Relaxed structures: Ga3PAs2

In Ga3PAs2, every As atom was replaced by Sb or Bi. Each began in the structure of Ga3PAs2, and the atoms and the lattice relaxed within its symmetry.

Ga3PBi2 (Imm2), relaxed in PBEsol:
{"group": "Imm2", "cell": {"a": 4.241, "b": 12.774, "c": 6.041}, "sites": [["Bi", "4d", 0, 0.3344, 0.2466], ["Ga", "2b", 0, 0.5, 0.9602], ["Ga", "4d", 0, 0.1482, 0.0214], ["P", "2a", 0, 0, 0.2539]]}

Ga3PSb2 (Imm2), held on the lattice of Ga3PAs2, relaxed in PBEsol:
{"group": "Imm2", "cell": {"a": 3.95, "b": 11.844, "c": 5.582}, "sites": [["Ga", "2b", 0, 0.5, 0.0344], ["Ga", "4d", 0, 0.1523, 0.9826], ["P", "2a", 0, 0, 0.7435], ["Sb", "4d", 0, 0.3347, 0.7535]]}
